Zn7In (Fm-3m)

This crystal was built from Au7In (Fm-3m) by replacing Au by Zn.

Method
Our DFT code relaxed the cell in r2SCAN, with our DFT code's soft PAW datasets, plane waves to 500 eV, Gaussian smearing of 0.1 eV. A copy was also relaxed with the hybrid HSE06 (our DFT code) and PBEsol (our DFT code).

Computing times, on virtual CPUs of a shared AMD EPYC server
Method | k-points | One run
r2SCAN (our DFT code) | 8×8×8 | 29 s on 1 CPU
r2SCAN (VASP) | 8×8×8 | not given
PBEsol (our DFT code) | 8×8×8 | 19 s on 1 CPU
MS1 (VASP) | 8×8×8 | not given
r2SCAN+SOC (our DFT code) | 8×8×8 | 1.7 min on 4 CPUs
HSE06 (our DFT code) | 7×7×7 | 46 s on 6 CPUs
One run is the wall time to compute the 8-atom cell from scratch, at fixed geometry with those k-points, plus any analysis of its bands, orbitals and charges, which differs between methods.

A machine-learned potential finds that this structure, once disturbed, distorts and gains at least 6 meV per atom. HSE06 tends to make a metal's bands too wide and its moments too large, so a GGA is often nearer to measurement. The density of states is a broadened average over interpolated bands, and can be 20% or more from the value at the Fermi level itself.

Properties
Formation energy (eV/atom): r2SCAN gives 0.111, HSE06 gives 0.079, PBEsol gives 0.100
Volume per atom (Å³): r2SCAN gives 15.82, HSE06 gives 16.68, PBEsol gives 15.60
Bulk modulus (GPa): PBEsol gives 78
Density of states at E_F (states/eV per atom): r2SCAN gives 0.29, HSE06 gives 0.26, PBEsol gives 0.30

It has no band gap in r2SCAN, and the states at the Fermi level are mainly Zn p and Zn s. It has none in HSE06 either.

Stability
At 0 K, PBEsol finds no imaginary vibration at the zone centre, though the machine-learned potential PET-OMat-S finds almost no stiffness against one strain. In r2SCAN it is unstable against its elements.

Structure
The crystal is cubic (Fm-3m). Its primitive cell in JSON:
{"lattice_angstrom": [[0.0, 3.9847, 3.9847], [3.9847, 0.0, 3.9847], [3.9847, 3.9847, 0.0]], "species": ["In", "Zn", "Zn", "Zn", "Zn", "Zn", "Zn", "Zn"], "fractional": [[0.5, 0.5, 0.5], [0.0, 0.0, 0.0], [0.5, 0.0, 0.0], [0.5, 0.0, 0.5], [0.0, 0.5, 0.5], [0.0, 0.5, 0.0], [0.5, 0.5, 0.0], [0.0, 0.0, 0.5]]}